Relaxed structures: LaRu2P2

Films of LaRu2P2 with (100) faces were cut to different thicknesses. Each has the bulk's composition, and bare surfaces. Indices refer to the conventional cell of the ordered crystal (I4/mmm). The in-plane lattice was held at the bulk's, and all atoms relaxed.

The (100) surface of LaRu2P2 (I4/mmm), 8.1 Å film, relaxed in PBE (GPAW):
20
Lattice="10.8877 0 0 0 4.0474 0 0 0 19.0674" pbc="T T F"
La 5.444 2.024 6.336
P 2.104 2.024 6.386
P 8.784 2.024 6.386
Ru 3.17 0 6.674
Ru 7.718 0 6.674
La 0 0 7.817
Ru 2.942 2.024 8.584
Ru 7.946 2.024 8.584
P 4.074 0 8.779
P 6.814 0 8.779
P 1.37 2.024 10.289
P 9.517 2.024 10.289
Ru 2.502 0 10.483
Ru 8.386 0 10.483
La 5.444 2.024 11.25
Ru 2.274 2.024 12.394
Ru 8.614 2.024 12.394
La 0 0 12.731
P 3.34 0 12.682
P 7.548 0 12.682
